B7N5P2 (R3m)

The starting structure is that of BN (F-43m), with 2/7 of the N replaced by P in one ordered arrangement.

How was it computed?
r2SCAN: meta-GGA DFT (our DFT code), gave the structure
PBEsol: plane-wave DFT (our DFT code), relaxed for itself
MACE-MPA-0: machine-learned potential, relaxed for itself

Computing times, on virtual CPUs of a shared AMD EPYC server
Method | k-points | One run
r2SCAN (our DFT code) | 12×12×12 | 2.4 min on 1 CPU
r2SCAN (VASP) | 12×12×12 | not given
PBEsol (our DFT code) | 12×12×12 | 97 s on 1 CPU
MS-PBEl (VASP) | 12×12×12 | not given
r2SCAN+D4 (our DFT code) | 12×12×12 | 82 s on 1 CPU
HSE06 (our DFT code) | 11×11×11 | 98 s on 12 CPUs
MACE-MPA-0 | n/a | under 1 s on 1 CPU
One run is the wall time to compute the 14-atom cell from scratch, at fixed geometry with those k-points, plus any analysis of its bands, orbitals and charges, which differs between methods.

The formation energy's elemental references include orthorhombic P. The density of states is a broadened average over interpolated bands, and can be 20% or more from the value at the Fermi level itself.

Where are the atoms?
Trigonal, R3m (No. 160, hexagonal axes), with a = 2.741 Å, c = 47.926 Å
B 3a (0, 0, 0.0005), 3a (0, 0, 0.2907), 3a (0, 0, 0.5810), 3a (0, 0, 0.8550), 3a (0, 0, 0.1454), 3a (0, 0, 0.4198), 3a (0, 0, 0.7101)
N 3a (0, 0, 0.3231), 3a (0, 0, 0.6135), 3a (0, 0, 0.1782), 3a (0, 0, 0.7426), 3a (0, 0, 0.0328)
P 3a (0, 0, 0.8964), 3a (0, 0, 0.4610)

What is known of its stability?
At 0 K, PBEsol finds no imaginary vibration at the zone centre.

What does the calculation predict?
Formation energy (eV/atom): r2SCAN gives −0.599, PBEsol gives −0.645, MACE-MPA-0 gives −0.614
Bulk modulus (GPa): PBEsol gives 238, MACE-MPA-0 gives 302
Density of states within 0.4 eV of E_F (states/eV per atom): r2SCAN gives 0.05, PBEsol gives 0.07